Relaxed structures: HfTe2

One point defect at a time was put into HfTe2: Te vacancy; Hf vacancy; Te-on-Hf antisite. The perfect cell has 27 atoms. Its lattice was held, and the atoms relaxed.

A neutral Te vacancy in HfTe2 (P-3m1), 27-atom cell, relaxed in PBE+D3(BJ):
{"group": "R3m", "cell": {"a": 11.663, "c": 19.703}, "sites": [["Hf", "9b", 0.2091, 0.4182, 0.7848], ["Hf", "9b", 0.2219, 0.111, 0.4438], ["Hf", "9b", 0.2221, 0.111, 0.7746], ["Te", "3a", 0, 0, 0.3528], ["Te", "3a", 0, 0, 0.6842], ["Te", "9b", 0.1051, 0.2101, 0.8726], ["Te", "9b", 0.1086, 0.2172, 0.1985], ["Te", "9b", 0.1101, 0.555, 0.2008], ["Te", "18c", 0.0055, 0.3371, 0.6864]]}

A neutral Hf vacancy in HfTe2 (P-3m1), 27-atom cell, relaxed in PBE+D3(BJ):
{"group": "R-3m", "cell": {"a": 11.663, "c": 19.703}, "sites": [["Hf", "6c", 0, 0, 0.3338], ["Hf", "18f", 0, 0.3317, 0], ["Te", "18h", 0.1103, 0.2206, 0.2425], ["Te", "18h", 0.1107, 0.5554, 0.5774], ["Te", "18h", 0.111, 0.5555, 0.2421]]}

A neutral Te-on-Hf antisite in HfTe2 (P-3m1), 27-atom cell, relaxed in PBE+D3(BJ):
{"group": "R-3m", "cell": {"a": 11.663, "c": 19.703}, "sites": [["Hf", "6c", 0, 0, 0.3338], ["Hf", "18f", 0, 0.3387, 0], ["Te", "3a", 0, 0, 0], ["Te", "18h", 0.1009, 0.5504, 0.5753], ["Te", "18h", 0.1099, 0.2199, 0.2413], ["Te", "18h", 0.1109, 0.5555, 0.2422]]}
